Trigonal Zn3CdS2Se2 from first principles

Zn3CdS2Se2 was modelled from Pb3CdS2Se2 (R-3m; itself made from Pb3CdSe4 by substitution) by replacing Pb by Zn.

How was it computed?
VASP relaxed the cell in r2SCAN, with PBE PAW potentials (S, Zn, Se, Cd), a 450 eV cutoff, Gaussian smearing of 0.1 eV. A copy was also relaxed with PBEsol (VASP) and the machine-learned potential MACE-MPA-0.

Computing times, on virtual CPUs of a shared Intel Xeon server
Method | k-points | One run
r2SCAN (VASP) | 12×12×12 | 2.8 min on 16 CPUs
PBEsol (VASP) | 12×12×12 | 2.6 min on 4 CPUs
r2SCAN-L (VASP) | 12×12×12 | 2.2 min on 8 CPUs
MACE-MPA-0 | n/a | under 1 s on 1 CPU
One run is the wall time to compute the 8-atom cell from scratch, at fixed geometry with those k-points, plus any analysis of its bands, orbitals and charges, which differs between methods.

A machine-learned potential finds that this structure, once disturbed, distorts and gains at least 119 meV per atom. The formation energy's elemental references include the S8 molecule. The density of states is a broadened average over interpolated bands, and can be 20% or more from the value at the Fermi level itself.

Where are the atoms?
The crystal is trigonal (R-3m). Its primitive cell in fractional coordinates:
a, b, c = 3.732, 3.732, 12.458 Å; α, β, γ = 98.61°, 98.61°, 60°
S 0.6217 0.6217 0.8651
S 0.3783 0.3783 0.1349
Se 0.8752 0.8752 0.6256
Se 0.1248 0.1248 0.3744
Cd 0 0 0
Zn 0.7492 0.7492 0.2476
Zn 0.5 0.5 0.5
Zn 0.2508 0.2508 0.7524

What does the calculation predict?
Property | r2SCAN | PBEsol | MACE-MPA-0
Formation energy (eV/atom) | −0.598 | −0.466 | −0.459
Volume per atom (Å³) | 18.50 | 18.03 | 18.99
Bulk modulus (GPa) | n/a | n/a | 72
Density of states at E_F (states/eV per atom) | 0.14 | 0.25 | n/a

It has no band gap in r2SCAN, and the states at the Fermi level are mainly Se p.

What is known of its stability?
At 0 K, MACE-MPA-0 finds no imaginary vibration in a supercell of 32 atoms.